Tetragonal TlSnBi from first principles

TlSnBi was built from InSnBi (I4mm) by replacing In by Tl.

Structure relaxed by PBEsol in the program VASP. Also run on that structure: the hybrid HSE06 (VASP) and the hybrid M06-SX (VASP). Relaxed separately: the machine-learned potential MACE-MPA-0.

Computing times, on virtual CPUs of a shared Intel Xeon server
Method | k-points | One run
PBEsol (VASP) | 10×10×10 | 53 s on 1 CPU
HSE06 (VASP) | 10×10×10 | 18 min on 16 CPUs
M06-SX (VASP) | 10×10×10 | 22 min on 16 CPUs
MACE-MPA-0 | n/a | under 1 s on 1 CPU
One run is the wall time to compute the 3-atom cell from scratch, at fixed geometry with those k-points, plus any analysis of its bands, orbitals and charges, which differs between methods. HSE06 (VASP) takes its exact exchange from every second k-point along each axis. M06-SX (VASP) takes its exact exchange from every second k-point along each axis.

A machine-learned potential finds that this structure, once disturbed, distorts and gains at least 6 meV per atom. The Fermi velocity is from interpolated bands, which at times puts it 10 to 20% too low. HSE06 tends to make a metal's bands too wide and its moments too large, so a GGA is often nearer to measurement. M06-SX tends to make a metal's bands too wide and its moments too large, so a GGA is often nearer to measurement. M06-SX is a screened hybrid meta-GGA of the Minnesota family, meant for both molecules and solids. The density of states is a broadened average over interpolated bands, and can be 20% or more from the value at the Fermi level itself.

The crystal is tetragonal (I4mm). Its primitive cell in fractional coordinates:
a, b, c = 3.754, 3.754, 6.727 Å; α, β, γ = 106.2°, 106.2°, 90°
Tl 0.9977 0.9977 0.9954
Sn 0.6702 0.6702 0.3404
Bi 0.3162 0.3162 0.6324

Property | PBEsol | HSE06 | MACE-MPA-0 | M06-SX
Formation energy (eV/atom) | 0.024 | n/a | 0.008 | n/a
Volume per atom (Å³) | 29.03 | n/a | 31.52 | n/a
Density of states at E_F (states/eV per atom) | 0.58 | 0.50 | n/a | 0.47
Highest phonon at Γ (cm⁻¹) | 80 | n/a | 84 | n/a
Mean Fermi velocity (10⁵ m/s) | 9.2 | 10.6 | n/a | 11.2

It has no band gap in PBEsol, and the states at the Fermi level are mainly Bi p and Sn p. It has none in HSE06 or M06-SX either. r2SCAN in the program GPAW has no result, as its relaxation didn't settle in 14 steps. r2SCAN in the program VASP has no result, as its relaxation didn't settle in 14 steps.

At 0 K, PBEsol finds it unstable against strain. In PBEsol it is unstable against its elements.